Crystal record: Co2Ni2GeSi (P4/mmm)

Co2Ni2GeSi was built from Pt4GeSi (P4/mmm) by replacing Pt by Ni, then making a 2 + 2 superlattice of Ni and Pd (001) planes, then replacing Pd by Co.

VASP relaxed the cell in PBEsol, with PBE PAW potentials (Si, Co, Ni, Ge_d), a 500 eV cutoff, Gaussian smearing of 0.1 eV. That geometry also served for r2SCAN (GPAW) and TASK (VASP). A copy was also relaxed with the machine-learned potential MACE-MPA-0.

Computing times, on virtual CPUs of a shared Intel Xeon server
Method | k-points | One run
PBEsol (VASP) | 9×9×3 | not given
r2SCAN (GPAW) | 9×9×3 | 4.2 min on 8 CPUs
TASK (VASP) | 9×9×3 | not given
MACE-MPA-0 | n/a | under 1 s on 1 CPU
PBEsol+DMFT (w2dynamics) | 10×10×4 | not given
One run is the wall time to compute the 12-atom cell from scratch, at fixed geometry with those k-points, plus any analysis of its bands, orbitals and charges, which differs between methods. DMFT's k-points and times are for primitive cells, which can have fewer atoms, and one run covers its bands and all the iterations of its loop.

The properties listed below are for a state with no moment on Co or Ni. TASK is a meta-GGA for band gaps, whose exchange depends strongly on the kinetic energy density, with LDA correlation. The density of states is a broadened average over interpolated bands, and can be 20% or more from the value at the Fermi level itself.

Formation energy (eV/atom): PBEsol gives −0.222, MACE-MPA-0 gives −0.190
Volume per atom (Å³): PBEsol gives 12.40, MACE-MPA-0 gives 12.95
Bulk modulus (GPa): MACE-MPA-0 gives 166
Density of states within 0.4 eV of E_F (states/eV per atom): PBEsol gives 0.91, r2SCAN gives 0.77, TASK gives 0.77

It has no band gap in PBEsol, and the states at the Fermi level are mainly Co d. Dynamical mean-field theory (PBEsol+DMFT in w2dynamics; U = 7.3 eV and J = 0.88 eV on Co d; U = 8.5 eV and J = 0.93 eV on Ni d) describes the paramagnet at 600 K. Such results depend on U and J. The paramagnet is a Fermi liquid. It has a mass enhancement of 1.5 and no large unscreened d moment.

At 0 K, MACE-MPA-0 finds no imaginary vibration in a supercell of 48 atoms.

The crystal is tetragonal (P4/mmm). Its primitive cell in extended XYZ format, in Å:
12
Lattice="3.7419 0 0 0 3.7419 0 0 0 10.6257" pbc="T T T"
Si 1.871 1.871 2.656
Si 1.871 1.871 7.969
Ge 0 0 0.064
Ge 0 0 5.249
Co 0 1.871 1.387
Co 0 1.871 3.926
Co 1.871 0 1.387
Co 1.871 0 3.926
Ni 0 1.871 6.677
Ni 0 1.871 9.262
Ni 1.871 0 6.677
Ni 1.871 0 9.262